Relaxed structures: CdPO3

In CdPO3, a fraction x of the Cd atoms was replaced by Zn. Every composition used one cell of 10 atoms with 2 of these sites, and the atoms and the lattice relaxed.

CdPO3 (R3), relaxed in PBE+D3(BJ) (Quantum ESPRESSO):
{"group": "R3", "cell": {"a": 5.611, "c": 18.545}, "sites": [["Cd", "3a", 0, 0, 0.3598], ["Cd", "3a", 0, 0, 0.5581], ["O", "9b", 0.0117, 0.2594, 0.2563], ["O", "9b", 0.1463, 0.7848, 0.4415], ["P", "3a", 0, 0, 0.2132], ["P", "3a", 0, 0, 0.7766]]}

ZnPO3 (R3), unstable to distortion according to a learned potential, relaxed in PBE+D3(BJ) (Quantum ESPRESSO):
{"group": "R3", "cell": {"a": 5.357, "c": 17.488}, "sites": [["O", "9b", 0.0186, 0.5668, 0.9016], ["O", "9b", 0.0887, 0.3881, 0.4039], ["P", "3a", 0, 0, 0.2345], ["P", "3a", 0, 0, 0.786], ["Zn", "3a", 0, 0, 0.423], ["Zn", "3a", 0, 0, 0.6392]]}
